Relaxed structures: CoNi3Cu4

Films of CoNi3Cu4 with (11-20) faces were cut to different thicknesses. Each has the bulk's composition, and bare surfaces. The in-plane lattice was held at the bulk's, and all atoms relaxed.

The (11-20) surface of CoNi3Cu4 (R3m), 3.7 Å film, spin-polarized, relaxed in r2SCAN:
24
Lattice="16.5602 0.0082 0 -0.3744 4.2842 0 0 0 15.4718" pbc="T T F"
Cu 8.274 0.055 6.517
Cu -0.131 2.085 6.528
Cu 5.943 2.665 6.514
Cu 12.096 3.277 6.528
Ni 4.034 1.023 6.586
Ni 10.167 1.681 6.609
Ni 1.823 3.691 6.592
Co 14.446 0.544 6.664
Cu 6.172 0.515 7.736
Cu 12.265 1.13 7.736
Ni 1.997 1.544 7.736
Cu 8.053 2.211 7.736
Co 14.262 2.688 7.736
Ni 3.85 3.177 7.736
Ni 9.979 3.818 7.736
Cu -0.303 4.226 7.736
Co 14.446 0.544 8.808
Ni 4.034 1.023 8.885
Ni 10.167 1.681 8.863
Cu -0.131 2.085 8.944
Cu 12.096 3.277 8.944
Ni 1.823 3.691 8.88
Cu 8.274 0.055 8.955
Cu 5.943 2.665 8.957

The (11-20) surface of CoNi3Cu4 (R3m), 3.7 Å film, spin-polarized, relaxed in PBEsol:
24
Lattice="16.3925 0 0 -0.3727 4.265 0 0 0 15.4718" pbc="T T F"
Cu 8.2 0.028 6.519
Cu -0.165 2.127 6.524
Cu 5.884 2.636 6.515
Cu 12.005 3.218 6.527
Ni 3.98 1.028 6.609
Ni 10.077 1.647 6.609
Ni 1.784 3.705 6.607
Co 14.303 0.538 6.668
Cu 6.102 0.495 7.736
Cu 12.152 1.085 7.736
Ni 1.939 1.588 7.736
Cu 7.979 2.175 7.736
Co 14.118 2.672 7.736
Ni 3.821 3.155 7.736
Ni 9.899 3.77 7.736
Cu -0.311 4.254 7.736
Co 14.303 0.538 8.804
Ni 3.98 1.028 8.863
Ni 10.077 1.647 8.863
Cu -0.165 2.127 8.947
Cu 12.005 3.218 8.945
Ni 1.784 3.705 8.865
Cu 8.2 0.028 8.952
Cu 5.884 2.636 8.957

The (11-20) surface of CoNi3Cu4 (R3m), 4.9 Å film, spin-polarized, relaxed in r2SCAN:
32
Lattice="16.5602 0.0082 0 -0.3744 4.2842 0 0 0 16.7077" pbc="T T F"
Cu 8.287 0.011 6.54
Cu 5.943 2.663 6.537
Cu 12.112 3.2 6.549
Ni 4.026 1.052 6.624
Ni 10.181 1.622 6.628
Cu -0.141 2.158 6.555
Ni 1.805 3.751 6.626
Co 14.426 0.566 6.651
Cu 0.053 0.026 7.661
Cu 6.158 0.507 7.666
Cu 12.279 1.059 7.675
Ni 1.989 1.639 7.717
Cu 8.067 2.165 7.664
Co 14.271 2.698 7.697
Ni 3.855 3.176 7.722
Ni 9.988 3.754 7.724
Cu 8.254 0.023 9.044
Co 14.458 0.555 9.011
Ni 4.042 1.034 8.986
Ni 10.176 1.612 8.984
Cu -0.134 2.168 9.046
Cu 5.971 2.649 9.041
Cu 12.092 3.201 9.032
Ni 1.802 3.781 8.99
Ni 1.992 1.609 10.082
Co 14.239 2.708 10.057
Ni 3.839 3.195 10.084
Ni 9.994 3.764 10.08
Cu 0.047 0.016 10.153
Cu 6.13 0.521 10.171
Cu 12.299 1.058 10.159
Cu 8.1 2.153 10.168

The (11-20) surface of CoNi3Cu4 (R3m), 4.9 Å film, spin-polarized, relaxed in PBEsol:
32
Lattice="16.3925 0 0 -0.3727 4.265 0 0 0 16.7077" pbc="T T F"
Cu 8.21 0.019 6.527
Cu -0.157 2.122 6.538
Cu 5.878 2.637 6.528
Cu 11.99 3.232 6.533
Ni 3.973 1.028 6.622
Ni 10.086 1.638 6.624
Ni 1.788 3.704 6.631
Co 14.3 0.543 6.723
Cu 6.093 0.496 7.672
Cu 12.16 1.103 7.688
Ni 1.947 1.598 7.704
Cu 7.992 2.161 7.673
Co 14.116 2.68 7.692
Ni 3.816 3.147 7.717
Ni 9.894 3.762 7.71
Cu -0.319 4.25 7.681
Cu 8.178 0.029 9.035
Co 14.302 0.547 9.016
Ni 4.003 1.014 8.991
Ni 10.08 1.629 8.998
Cu -0.133 2.117 9.026
Cu 5.907 2.629 9.036
Cu 11.974 3.235 9.02
Ni 1.761 3.73 9.004
Co 14.114 2.676 9.985
Ni 1.974 1.572 10.077
Ni 3.787 3.161 10.085
Ni 9.899 3.77 10.083
Cu 6.064 0.505 10.179
Cu 12.176 1.1 10.174
Cu 8.024 2.152 10.18
Cu -0.343 4.255 10.169

The (11-20) surface of CoNi3Cu4 (R3m), 6.2 Å film, spin-polarized, relaxed in r2SCAN:
40
Lattice="16.5602 0.0082 0 -0.3744 4.2842 0 0 0 17.9436" pbc="T T F"
Cu 8.28 0.025 6.508
Cu -0.121 2.137 6.523
Cu 5.926 2.682 6.505
Cu 12.116 3.202 6.53
Co 14.429 0.548 6.639
Ni 4 1.055 6.606
Ni 10.181 1.63 6.627
Ni 1.826 3.748 6.609
Cu 6.155 0.534 7.67
Cu 12.286 1.062 7.692
Ni 1.995 1.601 7.705
Cu 8.055 2.18 7.669
Co 14.284 2.675 7.717
Ni 3.841 3.211 7.697
Ni 9.989 3.764 7.702
Cu -0.322 4.28 7.674
Cu 8.269 0.034 8.972
Co 14.45 0.517 8.972
Ni 4.059 1.064 8.972
Ni 10.161 1.63 8.972
Cu -0.125 2.137 8.972
Cu 5.954 2.682 8.972
Cu 12.097 3.206 8.972
Ni 1.797 3.746 8.972
Ni 1.995 1.601 10.239
Co 14.284 2.675 10.227
Ni 3.841 3.211 10.247
Ni 9.989 3.764 10.242
Cu 6.155 0.534 10.274
Cu 12.286 1.062 10.251
Cu 8.055 2.18 10.275
Cu -0.322 4.28 10.27
Co 14.429 0.548 11.304
Ni 4 1.055 11.337
Ni 10.181 1.63 11.317
Ni 1.826 3.748 11.334
Cu 8.28 0.025 11.436
Cu -0.121 2.137 11.421
Cu 5.926 2.682 11.439
Cu 12.116 3.202 11.413

The (11-20) surface of CoNi3Cu4 (R3m), 6.2 Å film, spin-polarized, relaxed in PBEsol:
40
Lattice="16.3925 0 0 -0.3727 4.265 0 0 0 17.9436" pbc="T T F"
Cu 8.211 0.02 6.505
Cu -0.159 2.123 6.527
Cu 5.871 2.646 6.502
Cu 12 3.22 6.526
Ni 3.963 1.032 6.631
Ni 10.086 1.635 6.636
Ni 1.787 3.71 6.631
Co 14.305 0.538 6.706
Cu 6.093 0.506 7.672
Cu 12.166 1.09 7.691
Ni 1.942 1.596 7.713
Cu 7.985 2.164 7.671
Co 14.115 2.671 7.735
Ni 3.816 3.159 7.712
Ni 9.9 3.759 7.712
Cu -0.32 4.25 7.686
Cu 8.193 0.029 8.972
Co 14.308 0.536 8.972
Ni 3.999 1.029 8.972
Ni 10.074 1.632 8.972
Cu -0.152 2.119 8.972
Cu 5.898 2.639 8.972
Cu 11.986 3.225 8.972
Ni 1.77 3.72 8.972
Ni 1.942 1.596 10.23
Co 14.115 2.671 10.208
Ni 3.816 3.159 10.231
Ni 9.9 3.759 10.232
Cu 6.093 0.506 10.272
Cu 12.166 1.09 10.253
Cu 7.985 2.164 10.272
Cu -0.32 4.25 10.258
Co 14.305 0.538 11.237
Ni 3.963 1.032 11.313
Ni 10.086 1.635 11.307
Ni 1.787 3.71 11.312
Cu 8.211 0.02 11.438
Cu -0.159 2.123 11.417
Cu 5.871 2.646 11.442
Cu 12 3.22 11.418
